Relaxed structures: WMo3S8

Biaxial strain was applied to WMo3S8 in the (010) plane. Positive strain is tensile. Indices refer to the conventional cell of the ordered crystal (Pmm2). On the hexagonal axes of the simpler crystal in which Mo and W aren't told apart, (010) is of the type {0001}. The atoms and the rest of the lattice relaxed, so that the only stress is the imposed one.

WMo3S8 (Pmm2), -1% biaxial strain in the (010) plane, relaxed in PBE+D3(BJ) (VASP):
{"group": "Pmm2", "cell": {"a": 3.119, "b": 12.126, "c": 5.403}, "sites": [["Mo", "1a", 0, 0, 0.8335], ["Mo", "1b", 0, 0.5, 0.1674], ["Mo", "1c", 0.5, 0, 0.3334], ["S", "2g", 0, 0.1299, 0.1668], ["S", "2g", 0, 0.3696, 0.8334], ["S", "2h", 0.5, 0.1299, 0.6667], ["S", "2h", 0.5, 0.3696, 0.333], ["W", "1d", 0.5, 0.5, 0.6657]]}

WMo3S8 (Pmm2), +1% biaxial strain in the (010) plane, relaxed in PBE+D3(BJ) (VASP):
{"group": "Pmm2", "cell": {"a": 3.183, "b": 12.045, "c": 5.512}, "sites": [["Mo", "1a", 0, 0, 0.8333], ["Mo", "1b", 0, 0.5, 0.1677], ["Mo", "1c", 0.5, 0, 0.3333], ["S", "2g", 0, 0.129, 0.1667], ["S", "2g", 0, 0.3706, 0.8333], ["S", "2h", 0.5, 0.129, 0.6666], ["S", "2h", 0.5, 0.3705, 0.3335], ["W", "1d", 0.5, 0.5, 0.6656]]}

WMo3S8 (Pmm2), +2% biaxial strain in the (010) plane, relaxed in PBE+D3(BJ) (VASP):
{"group": "Pmm2", "cell": {"a": 3.214, "b": 12.005, "c": 5.567}, "sites": [["Mo", "1a", 0, 0, 0.8333], ["Mo", "1b", 0, 0.5, 0.1678], ["Mo", "1c", 0.5, 0, 0.3332], ["S", "2g", 0, 0.1286, 0.1666], ["S", "2g", 0, 0.3711, 0.8331], ["S", "2h", 0.5, 0.1286, 0.6666], ["S", "2h", 0.5, 0.371, 0.3337], ["W", "1d", 0.5, 0.5, 0.6656]]}

WMo3S8 (Pmm2), +2% biaxial strain in the (010) plane, other dimensions held, relaxed in PBE+D3(BJ) (VASP):
{"group": "Pmm2", "cell": {"a": 3.214, "b": 12.083, "c": 5.567}, "sites": [["Mo", "1a", 0, 0, 0.8332], ["Mo", "1b", 0, 0.5, 0.1678], ["Mo", "1c", 0.5, 0, 0.3332], ["S", "2g", 0, 0.1278, 0.1666], ["S", "2g", 0, 0.3718, 0.8332], ["S", "2h", 0.5, 0.1278, 0.6665], ["S", "2h", 0.5, 0.3717, 0.3338], ["W", "1d", 0.5, 0.5, 0.6657]]}
